Relaxed structures: Ba8IrO2

One point defect at a time was put into Ba8IrO2: Ba vacancy (11-fold site); Ba vacancy (4-fold site); C interstitial. The perfect cell has 33 atoms. Its lattice was held, and the atoms relaxed.

Ba8IrO2 (P-1), relaxed in r2SCAN:
{"group": "P-1", "cell": {"a": 7.308, "b": 8.903, "c": 8.903, "alpha": 74.73, "beta": 89.02, "gamma": 89.02}, "sites": [["Ba", "2i", 0.2233, 0.2912, 0.9283], ["Ba", "2i", 0.2239, 0.9283, 0.2905], ["Ba", "2i", 0.2769, 0.3641, 0.3643], ["Ba", "2i", 0.292, 0.8334, 0.8322], ["Ir", "1a", 0, 0, 0], ["O", "2i", 0.3619, 0.2004, 0.1996]]}

Ba8IrO2 (P-1), relaxed in PBEsol:
{"group": "P-1", "cell": {"a": 7.185, "b": 8.725, "c": 8.725, "alpha": 71.26, "beta": 88.64, "gamma": 88.64}, "sites": [["Ba", "2i", 0.2265, 0.916, 0.2972], ["Ba", "2i", 0.2268, 0.2967, 0.9164], ["Ba", "2i", 0.2769, 0.3579, 0.3577], ["Ba", "2i", 0.2877, 0.8351, 0.8354], ["Ir", "1a", 0, 0, 0], ["O", "2i", 0.3608, 0.1953, 0.1961]]}

A neutral Ba vacancy (11-fold site) in Ba8IrO2 (P-1), 33-atom cell, relaxed in r2SCAN:
32
Lattice="-6.878 5.4031 -7.344 7.2734 5.4031 -7.2658 0.1977 -10.8062 -7.3049" pbc="T T T"
Ba -1.998 -0.069 -16.726
Ba 1.963 -1.984 -16.126
Ba 1.987 1.913 -16.105
O 3.448 -0.045 -15.637
Ir 0.165 -0.061 -14.601
Ba -1.044 8.822 -13.081
Ba -1.252 1.928 -13.007
Ba 6.128 -3.588 -12.905
Ba -1.338 -2.007 -12.918
Ba 2.809 -0.059 -12.816
Ba 2.259 5.341 -12.707
Ba 2.431 -5.457 -12.621
Ba -4.869 0.16 -12.577
O 4.74 -5.495 -11.953
O -2.575 -0.013 -11.922
O 3.076 -0.005 -10.165
O -3.955 5.427 -9.993
Ba 5.369 -0.005 -9.493
Ba -1.63 5.406 -9.464
Ba 4.787 5.436 -9.504
Ba -2.149 0.042 -9.422
Ba 1.784 -1.901 -9.067
Ba 1.805 1.958 -9.134
Ba -1.583 -5.436 -8.976
Ba -5.286 3.501 -8.988
Ba 1.779 -8.894 -8.894
Ir 7 5.392 -7.681
Ir 0.252 0.087 -7.371
Ba -1.329 -1.845 -5.726
Ba -1.414 2.069 -5.731
Ba 2.518 0.085 -5.221
O -2.707 0.105 -4.843

A neutral Ba vacancy (11-fold site) in Ba8IrO2 (P-1), 33-atom cell, relaxed in PBEsol:
32
Lattice="-6.8681 5.0829 -7.196 7.315 5.0829 -7.168 0.2234 -10.1658 -7.182" pbc="T T T"
Ba -1.923 -0.047 -16.418
Ba 1.973 -1.949 -15.925
Ba 1.998 1.893 -15.869
O 3.451 -0.042 -15.435
Ir 0.227 -0.068 -14.364
Ba -1.174 1.896 -12.767
Ba -0.993 8.197 -12.841
Ba 6.226 -3.295 -12.669
Ba -1.273 -1.994 -12.702
Ba 2.801 -0.071 -12.627
Ba 2.396 5.031 -12.473
Ba 2.549 -5.132 -12.43
Ba -4.766 0.166 -12.359
O 4.826 -5.175 -11.773
O -2.501 -0.027 -11.741
O 3.06 -0.007 -9.998
O -3.969 5.106 -9.786
Ba 5.327 0.002 -9.35
Ba -1.665 5.075 -9.325
Ba 4.897 5.119 -9.322
Ba -2.079 0.03 -9.243
Ba 1.8 1.934 -8.996
Ba 1.771 -1.875 -8.932
Ba -1.642 -5.123 -8.839
Ba -5.279 3.197 -8.813
Ba 1.813 -8.278 -8.728
Ir 7.084 5.063 -7.521
Ir 0.271 0.089 -7.245
Ba -1.283 -1.813 -5.592
Ba -1.362 2.057 -5.617
Ba 2.491 0.08 -5.154
O -2.64 0.125 -4.747

A neutral Ba vacancy (4-fold site) in Ba8IrO2 (P-1), 33-atom cell, relaxed in r2SCAN:
32
Lattice="-6.878 5.4031 -7.344 7.2734 5.4031 -7.2658 0.1977 -10.8062 -7.3049" pbc="T T T"
O 1.257 -0.027 -17.72
Ba -1.274 0.047 -16.913
Ba 1.898 -1.988 -16.236
Ba 1.95 1.926 -16.228
Ir 0.606 -0.013 -14.26
Ba 5.948 -3.379 -13.092
Ba -1.055 8.867 -13.004
Ba -1.156 -1.976 -12.903
Ba -1.126 1.942 -12.931
Ba -4.739 0.007 -12.562
Ba 2.29 5.373 -12.597
Ba -4.611 -5.354 -12.485
Ba 2.44 -5.391 -12.469
Ba 2.833 -0.012 -12.352
O 4.765 -5.342 -12.03
O -2.452 -0.018 -11.931
O -3.909 5.435 -9.978
O 3.138 -0.046 -9.78
Ba -2.087 0.085 -9.402
Ba 4.946 5.281 -9.444
Ba -1.592 5.368 -9.378
Ba 5.468 0.01 -9.207
Ba 1.878 -8.803 -9.005
Ba -5.218 3.462 -9.003
Ba 1.822 -1.998 -8.897
Ba 1.835 1.945 -8.863
Ir 0.207 -0.029 -7.288
Ba -1.368 -1.967 -5.705
Ba -1.373 1.967 -5.614
Ba 2.56 -0.009 -5.162
O -2.663 -0.012 -4.703
Ir 0.027 0.051 -0.152

A neutral Ba vacancy (4-fold site) in Ba8IrO2 (P-1), 33-atom cell, relaxed in PBEsol:
32
Lattice="-6.8681 5.0829 -7.196 7.315 5.0829 -7.168 0.2234 -10.1658 -7.182" pbc="T T T"
O 1.114 -0.207 -17.615
Ba -1.327 0.065 -16.551
Ba 1.88 -1.994 -16.031
Ba 1.908 1.811 -16.042
Ir 0.65 -0.012 -14.084
Ba 6.032 -2.999 -12.897
Ba -1.06 -1.972 -12.661
Ba -1.053 1.902 -12.68
Ba -0.753 8.419 -12.531
Ba 2.604 -5.091 -12.396
Ba 2.438 4.982 -12.387
Ba -4.563 -4.949 -12.28
Ba -4.621 0 -12.294
Ba 2.84 0.009 -12.178
O 4.856 -4.912 -11.844
O -2.346 -0.047 -11.717
O -3.94 5.136 -9.803
O 3.122 -0.074 -9.61
Ba -2.038 0.042 -9.191
Ba 5.045 4.905 -9.237
Ba -1.655 5.037 -9.211
Ba 5.417 0.028 -9.034
Ba 1.87 -8.153 -8.901
Ba 1.795 -1.989 -8.769
Ba 1.794 1.899 -8.766
Ba -5.219 3.195 -8.824
Ir 0.297 -10.059 -7.318
Ir 0.229 -0.021 -7.15
Ba -1.293 -1.957 -5.564
Ba -1.332 1.933 -5.467
Ba 2.575 0.021 -5.122
O -2.59 -0.03 -4.586

A neutral C interstitial in Ba8IrO2 (P-1), 33-atom cell, relaxed in r2SCAN:
34
Lattice="-6.878 5.4031 -7.344 7.2734 5.4031 -7.2658 0.1977 -10.8062 -7.3049" pbc="T T T"
O 3.355 0.015 -17.251
Ba -2.206 0.084 -16.781
Ba 2.264 -2.128 -16.399
Ba 1.966 1.885 -16.251
C -0.471 -1.922 -15.535
Ir 0.161 -0.376 -14.812
Ir -6.594 -5.36 -14.638
Ba -1.043 8.892 -12.964
Ba 5.925 -3.435 -12.93
Ba -1.296 1.948 -12.95
Ba 2.314 -5.398 -12.721
Ba -1.334 -2.038 -12.737
Ba 2.307 5.334 -12.61
Ba -4.298 -5.325 -12.515
Ba 2.72 -0.199 -12.426
Ba -4.888 0.036 -12.441
O 4.603 -5.421 -11.992
O -2.552 0.073 -11.865
O 3.102 0.069 -9.944
O -3.852 5.826 -9.904
Ba 5.073 5.316 -9.402
Ba -1.599 -5.295 -9.297
Ba -2.127 0.014 -9.338
Ba 5.409 0.123 -9.262
Ba -1.516 6.238 -9.098
Ba 1.74 2.03 -8.98
Ba -4.97 3.696 -8.968
Ba 1.706 -8.642 -8.86
Ba 1.831 -1.866 -8.787
Ir 0.231 0.113 -7.26
Ba -1.286 -1.923 -5.641
Ba -1.409 2.016 -5.62
Ba 2.612 0.238 -5.062
O -2.675 -0.021 -4.655

A neutral C interstitial in Ba8IrO2 (P-1), 33-atom cell, relaxed in PBEsol:
34
Lattice="-6.8681 5.0829 -7.196 7.315 5.0829 -7.168 0.2234 -10.1658 -7.182" pbc="T T T"
O 3.345 -0.003 -16.946
Ba -2.073 0.111 -16.456
Ba 2.221 -2.111 -16.143
Ba 1.984 1.874 -16.002
C -0.41 -1.869 -15.238
Ir 0.236 -0.301 -14.522
Ir -6.573 -5.03 -14.363
Ba 6.006 -3.133 -12.718
Ba -1.179 1.944 -12.689
Ba -0.986 8.281 -12.706
Ba 2.432 -5.055 -12.498
Ba -1.22 -2.004 -12.503
Ba 2.458 5.023 -12.442
Ba -4.315 -4.999 -12.301
Ba 2.723 -0.148 -12.279
Ba -4.742 0.039 -12.233
O 4.693 -5.091 -11.803
O -2.442 0.077 -11.67
O 3.101 0.071 -9.799
O -3.901 5.45 -9.725
Ba -2.053 0.018 -9.15
Ba 5.139 5.022 -9.232
Ba -1.695 -5.01 -9.103
Ba 5.38 0.108 -9.143
Ba -1.568 5.778 -8.944
Ba 1.763 1.998 -8.848
Ba -5.038 3.377 -8.809
Ba 1.727 -8.048 -8.746
Ba 1.826 -1.844 -8.693
Ir 0.268 0.099 -7.141
Ba -1.232 -1.891 -5.519
Ba -1.338 1.995 -5.51
Ba 2.591 0.188 -5.02
O -2.603 0.001 -4.581
